Relaxed structures: HfGeSe

In HfGeSe, a fraction x of the Se atoms was replaced by S. Every composition used one cell of 12 atoms with 4 of these sites, and the atoms and the lattice relaxed.

HfGeSe (P4/nmm), relaxed in r2SCAN+SOC (our DFT code):
{"group": "P4/nmm", "origin": 2, "cell": {"a": 3.711, "c": 8.196}, "sites": [["Ge", "2a", 0.25, 0.75, 0], ["Hf", "2c", 0.25, 0.25, 0.7393], ["Se", "2c", 0.25, 0.25, 0.3788]]}

HfGeSe (P4/nmm), relaxed in HISS (our DFT code):
{"group": "P4/nmm", "origin": 2, "cell": {"a": 3.7, "c": 8.136}, "sites": [["Ge", "2a", 0.25, 0.75, 0], ["Hf", "2c", 0.25, 0.25, 0.7381], ["Se", "2c", 0.25, 0.25, 0.3799]]}

HfGeSe (P4/nmm), relaxed in HSE06 (our DFT code):
{"group": "P4/nmm", "origin": 2, "cell": {"a": 3.712, "c": 8.157}, "sites": [["Ge", "2a", 0.25, 0.75, 0], ["Hf", "2c", 0.25, 0.25, 0.7377], ["Se", "2c", 0.25, 0.25, 0.3803]]}

HfGeSe (P4/nmm), relaxed in rev-vdW-DF2 (CP2K):
{"group": "P4/nmm", "origin": 2, "cell": {"a": 3.745, "c": 8.185}, "sites": [["Ge", "2a", 0.25, 0.75, 0], ["Hf", "2c", 0.25, 0.25, 0.7374], ["Se", "2c", 0.25, 0.25, 0.3804]]}

Hf4Ge4Se3S (I4mm), relaxed in PBEsol (our DFT code):
{"group": "I4mm", "cell": {"a": 5.174, "c": 16.122}, "sites": [["Ge", "8c", 0.2497, 0.2497, 0.7497], ["Hf", "2a", 0, 0, 0.3812], ["Hf", "2a", 0, 0, 0.8835], ["Hf", "4b", 0, 0.5, 0.117], ["S", "2a", 0, 0, 0.062], ["Se", "2a", 0, 0, 0.5586], ["Se", "4b", 0, 0.5, 0.4411]]}

Hf4Ge4Se3S (I4mm), relaxed in LDA (GPAW):
{"group": "I4mm", "cell": {"a": 5.129, "c": 16.0}, "sites": [["Ge", "8c", 0.2497, 0.2497, 0.7497], ["Hf", "2a", 0, 0, 0.3814], ["Hf", "2a", 0, 0, 0.8837], ["Hf", "4b", 0, 0.5, 0.1168], ["S", "2a", 0, 0, 0.062], ["Se", "2a", 0, 0, 0.5586], ["Se", "4b", 0, 0.5, 0.4411]]}

Hf4Ge4Se3S (I4mm), relaxed in HISS (our DFT code):
{"group": "I4mm", "cell": {"a": 5.201, "c": 16.172}, "sites": [["Ge", "8c", 0.2497, 0.2497, 0.7497], ["Hf", "2a", 0, 0, 0.3808], ["Hf", "2a", 0, 0, 0.8829], ["Hf", "4b", 0, 0.5, 0.1174], ["S", "2a", 0, 0, 0.0625], ["Se", "2a", 0, 0, 0.5592], ["Se", "4b", 0, 0.5, 0.4406]]}

Hf4Ge4Se3S (I4mm), relaxed in HSE06 (our DFT code):
{"group": "I4mm", "cell": {"a": 5.217, "c": 16.214}, "sites": [["Ge", "8c", 0.2497, 0.2497, 0.7497], ["Hf", "2a", 0, 0, 0.381], ["Hf", "2a", 0, 0, 0.8831], ["Hf", "4b", 0, 0.5, 0.1172], ["S", "2a", 0, 0, 0.0623], ["Se", "2a", 0, 0, 0.559], ["Se", "4b", 0, 0.5, 0.4408]]}

Hf2Ge2SeS (P4mm), relaxed in r2SCAN (our DFT code):
{"group": "P4mm", "cell": {"a": 3.667, "c": 8.087}, "sites": [["Ge", "2c", 0, 0.5, 0.0014], ["Hf", "1a", 0, 0, 0.7353], ["Hf", "1b", 0.5, 0.5, 0.2678], ["S", "1a", 0, 0, 0.3758], ["Se", "1b", 0.5, 0.5, 0.6182]]}

Hf2Ge2SeS (P4mm), relaxed in PBEsol (our DFT code):
{"group": "P4mm", "cell": {"a": 3.635, "c": 8.01}, "sites": [["Ge", "2c", 0, 0.5, 0.0013], ["Hf", "1a", 0, 0, 0.7332], ["Hf", "1b", 0.5, 0.5, 0.2695], ["S", "1a", 0, 0, 0.3779], ["Se", "1b", 0.5, 0.5, 0.6169]]}

Hf2Ge2SeS (P4mm), relaxed in r2SCAN+SOC (our DFT code):
{"group": "P4mm", "cell": {"a": 3.665, "c": 8.086}, "sites": [["Ge", "2c", 0, 0.5, 0.0015], ["Hf", "1a", 0, 0, 0.7354], ["Hf", "1b", 0.5, 0.5, 0.2678], ["S", "1a", 0, 0, 0.3758], ["Se", "1b", 0.5, 0.5, 0.6181]]}

Hf2Ge2SeS (P4mm), relaxed in HISS (our DFT code):
{"group": "P4mm", "cell": {"a": 3.654, "c": 8.034}, "sites": [["Ge", "2c", 0, 0.5, 0.0013], ["Hf", "1a", 0, 0, 0.7343], ["Hf", "1b", 0.5, 0.5, 0.2684], ["S", "1a", 0, 0, 0.3769], ["Se", "1b", 0.5, 0.5, 0.6178]]}

Hf2Ge2SeS (P4mm), relaxed in HSE06 (our DFT code):
{"group": "P4mm", "cell": {"a": 3.665, "c": 8.055}, "sites": [["Ge", "2c", 0, 0.5, 0.0013], ["Hf", "1a", 0, 0, 0.7339], ["Hf", "1b", 0.5, 0.5, 0.2688], ["S", "1a", 0, 0, 0.3774], ["Se", "1b", 0.5, 0.5, 0.6175]]}

Hf2Ge2SeS (P4mm), relaxed in rev-vdW-DF2 (CP2K):
{"group": "P4mm", "cell": {"a": 3.692, "c": 8.076}, "sites": [["Ge", "2c", 0, 0.5, 0.0015], ["Hf", "1a", 0, 0, 0.7332], ["Hf", "1b", 0.5, 0.5, 0.2693], ["S", "1a", 0, 0, 0.3775], ["Se", "1b", 0.5, 0.5, 0.6171]]}

Hf4Ge4SeS3 (I4mm), relaxed in PBEsol (our DFT code):
{"group": "I4mm", "cell": {"a": 5.113, "c": 15.872}, "sites": [["Ge", "8c", 0.2496, 0.2496, 0.7503], ["Hf", "2a", 0, 0, 0.3845], ["Hf", "2a", 0, 0, 0.8879], ["Hf", "4b", 0, 0.5, 0.1144], ["S", "2a", 0, 0, 0.0605], ["S", "4b", 0, 0.5, 0.4398], ["Se", "2a", 0, 0, 0.5576]]}

Hf4Ge4SeS3 (I4mm), relaxed in LDA (GPAW):
{"group": "I4mm", "cell": {"a": 5.069, "c": 15.753}, "sites": [["Ge", "8c", 0.2496, 0.2496, 0.7503], ["Hf", "2a", 0, 0, 0.3848], ["Hf", "2a", 0, 0, 0.8881], ["Hf", "4b", 0, 0.5, 0.1141], ["S", "2a", 0, 0, 0.0605], ["S", "4b", 0, 0.5, 0.4398], ["Se", "2a", 0, 0, 0.5576]]}

Hf4Ge4SeS3 (I4mm), relaxed in HISS (our DFT code):
{"group": "I4mm", "cell": {"a": 5.138, "c": 15.921}, "sites": [["Ge", "8c", 0.2497, 0.2497, 0.7503], ["Hf", "2a", 0, 0, 0.3841], ["Hf", "2a", 0, 0, 0.8871], ["Hf", "4b", 0, 0.5, 0.115], ["S", "2a", 0, 0, 0.0608], ["S", "4b", 0, 0.5, 0.4394], ["Se", "2a", 0, 0, 0.5581]]}

Hf4Ge4SeS3 (I4mm), relaxed in HSE06 (our DFT code):
{"group": "I4mm", "cell": {"a": 5.154, "c": 15.964}, "sites": [["Ge", "8c", 0.2496, 0.2496, 0.7503], ["Hf", "2a", 0, 0, 0.3842], ["Hf", "2a", 0, 0, 0.8874], ["Hf", "4b", 0, 0.5, 0.1148], ["S", "2a", 0, 0, 0.0607], ["S", "4b", 0, 0.5, 0.4396], ["Se", "2a", 0, 0, 0.5579]]}

HfGeS (P4/nmm), relaxed in r2SCAN (our DFT code):
{"group": "P4/nmm", "origin": 2, "cell": {"a": 3.624, "c": 7.935}, "sites": [["Ge", "2a", 0.25, 0.75, 0], ["Hf", "2c", 0.25, 0.25, 0.7263], ["S", "2c", 0.25, 0.25, 0.3798]]}

HfGeS (P4/nmm), relaxed in PBEsol (our DFT code):
{"group": "P4/nmm", "origin": 2, "cell": {"a": 3.592, "c": 7.868}, "sites": [["Ge", "2a", 0.25, 0.75, 0], ["Hf", "2c", 0.25, 0.25, 0.7245], ["S", "2c", 0.25, 0.25, 0.3806]]}

HfGeS (P4/nmm), relaxed in r2SCAN+SOC (our DFT code):
{"group": "P4/nmm", "origin": 2, "cell": {"a": 3.623, "c": 7.932}, "sites": [["Ge", "2a", 0.25, 0.75, 0], ["Hf", "2c", 0.25, 0.25, 0.7264], ["S", "2c", 0.25, 0.25, 0.3798]]}

HfGeS (P4/nmm), relaxed in HISS (our DFT code):
{"group": "P4/nmm", "origin": 2, "cell": {"a": 3.61, "c": 7.891}, "sites": [["Ge", "2a", 0.25, 0.75, 0], ["Hf", "2c", 0.25, 0.25, 0.726], ["S", "2c", 0.25, 0.25, 0.3801]]}
